Relaxed structures: TmPtP

One point defect at a time was put into TmPtP: Pt vacancy; P-on-Pt antisite. The perfect cell has 24 atoms. Its lattice was held, and the atoms relaxed.

A neutral P-on-Pt antisite in TmPtP (P-6m2), 24-atom cell, spin-polarized, relaxed in PBEsol:
{"group": "P-6m2", "cell": {"a": 8.118, "c": 7.83}, "sites": [["P", "1b", 0, 0, 0.5], ["P", "1e", "2/3", "1/3", 0], ["P", "1f", "2/3", "1/3", 0.5], ["P", "3j", 0.167, 0.3341, 0], ["P", "3k", 0.1731, 0.3461, 0.5], ["Pt", "1a", 0, 0, 0], ["Pt", "3j", 0.5012, 0.0024, 0], ["Pt", "3k", 0.5016, 0.0033, 0.5], ["Tm", "2h", "1/3", "2/3", 0.2466], ["Tm", "6n", 0.3247, 0.1623, 0.2503]]}
